Relaxed structures: Y3InO6

In Y3InO6, one In atom in 4 (site 2 of 2) was replaced by Si, Zn or Hg. All runs used one cell of 40 atoms, in which the atoms and the lattice relaxed.

Y3InO6 (R-3), relaxed in r2SCAN:
{"group": "R-3", "cell": {"a": 9.52, "c": 11.065}, "sites": [["In", "3a", 0, 0, 0], ["In", "3b", 0, 0, 0.5], ["O", "18f", 0.0267, 0.2136, 0.4027], ["O", "18f", 0.028, 0.1872, 0.8752], ["Y", "18f", 0.0407, 0.2665, 0.2065]]}

Y3InO6 (R-3), relaxed in B3LYP:
{"group": "R-3", "cell": {"a": 9.579, "c": 11.157}, "sites": [["In", "3a", 0, 0, 0], ["In", "3b", 0, 0, 0.5], ["O", "18f", 0.0274, 0.2143, 0.4028], ["O", "18f", 0.0278, 0.187, 0.8748], ["Y", "18f", 0.0405, 0.2662, 0.2069]]}

Si substituting for In (site 2 of 2) in Y3InO6 (R-3), 1 in 4, relaxed in r2SCAN:
{"group": "R-3", "cell": {"a": 9.453, "c": 21.961}, "sites": [["In", "3b", 0, 0, 0.5], ["In", "6c", 0, 0, 0.2575], ["O", "18f", 0.0201, 0.1742, 0.0461], ["O", "18f", 0.0239, 0.1853, 0.321], ["O", "18f", 0.0312, 0.1904, 0.8045], ["O", "18f", 0.0316, 0.2374, 0.5483], ["Si", "3a", 0, 0, 0], ["Y", "18f", 0.0393, 0.2567, 0.1469], ["Y", "18f", 0.0436, 0.2792, 0.6455]]}

Si substituting for In (site 2 of 2) in Y3InO6 (R-3), 1 in 4, relaxed in PBEsol:
{"group": "R-3", "cell": {"a": 9.405, "c": 21.89}, "sites": [["In", "3b", 0, 0, 0.5], ["In", "6c", 0, 0, 0.2574], ["O", "18f", 0.0204, 0.1756, 0.0461], ["O", "18f", 0.0242, 0.1856, 0.3215], ["O", "18f", 0.0312, 0.1906, 0.8051], ["O", "18f", 0.0314, 0.2376, 0.5482], ["Si", "3a", 0, 0, 0], ["Y", "18f", 0.0393, 0.2567, 0.1468], ["Y", "18f", 0.0435, 0.279, 0.6453]]}

Zn substituting for In (site 2 of 2) in Y3InO6 (R-3), 1 in 4, spin-polarized, relaxed in r2SCAN:
{"group": "R-3", "cell": {"a": 9.471, "c": 22.144}, "sites": [["In", "3b", 0, 0, 0.5], ["In", "6c", 0, 0, 0.2514], ["O", "18f", 0.0251, 0.2072, 0.0482], ["O", "18f", 0.0273, 0.2153, 0.5484], ["O", "18f", 0.0274, 0.187, 0.3136], ["O", "18f", 0.0285, 0.1879, 0.8111], ["Y", "18f", 0.0404, 0.2643, 0.1462], ["Y", "18f", 0.043, 0.271, 0.6466], ["Zn", "3a", 0, 0, 0]]}

Zn substituting for In (site 2 of 2) in Y3InO6 (R-3), 1 in 4, spin-polarized, relaxed in PBEsol:
{"group": "R-3", "cell": {"a": 9.429, "c": 22.049}, "sites": [["In", "3b", 0, 0, 0.5], ["In", "6c", 0, 0, 0.2513], ["O", "18f", 0.0254, 0.2089, 0.048], ["O", "18f", 0.0272, 0.2165, 0.5483], ["O", "18f", 0.0277, 0.1871, 0.3141], ["O", "18f", 0.0287, 0.188, 0.8116], ["Y", "18f", 0.0404, 0.2643, 0.146], ["Y", "18f", 0.0432, 0.2711, 0.6466], ["Zn", "3a", 0, 0, 0]]}

Hg substituting for In (site 2 of 2) in Y3InO6 (R-3), 1 in 4, spin-polarized, relaxed in r2SCAN:
{"group": "R-3", "cell": {"a": 9.549, "c": 22.205}, "sites": [["Hg", "3a", 0, 0, 0], ["In", "3b", 0, 0, 0.5], ["In", "6c", 0, 0, 0.2491], ["O", "18f", 0.0261, 0.2128, 0.5484], ["O", "18f", 0.0274, 0.2259, 0.0489], ["O", "18f", 0.0278, 0.1866, 0.8135], ["O", "18f", 0.0289, 0.1872, 0.3113], ["Y", "18f", 0.0396, 0.2638, 0.6468], ["Y", "18f", 0.0407, 0.2678, 0.1474]]}

Hg substituting for In (site 2 of 2) in Y3InO6 (R-3), 1 in 4, spin-polarized, relaxed in PBEsol:
{"group": "R-3", "cell": {"a": 9.502, "c": 22.105}, "sites": [["Hg", "3a", 0, 0, 0], ["In", "3b", 0, 0, 0.5], ["In", "6c", 0, 0, 0.2492], ["O", "18f", 0.0263, 0.2142, 0.5483], ["O", "18f", 0.0276, 0.2265, 0.0488], ["O", "18f", 0.0281, 0.187, 0.8139], ["O", "18f", 0.029, 0.1874, 0.3119], ["Y", "18f", 0.0397, 0.264, 0.6467], ["Y", "18f", 0.0407, 0.2675, 0.1472]]}

Hg substituting for In (site 2 of 2) in Y3InO6 (R-3), 1 in 4, spin-polarized, relaxed in B3LYP:
{"group": "R-3", "cell": {"a": 9.614, "c": 22.376}, "sites": [["Hg", "3a", 0, 0, 0], ["In", "3b", 0, 0, 0.5], ["In", "6c", 0, 0, 0.2491], ["O", "18f", 0.0266, 0.2134, 0.5484], ["O", "18f", 0.0277, 0.1864, 0.8137], ["O", "18f", 0.0279, 0.2269, 0.049], ["O", "18f", 0.0289, 0.1869, 0.3115], ["Y", "18f", 0.0393, 0.2635, 0.6467], ["Y", "18f", 0.0406, 0.2675, 0.1473]]}
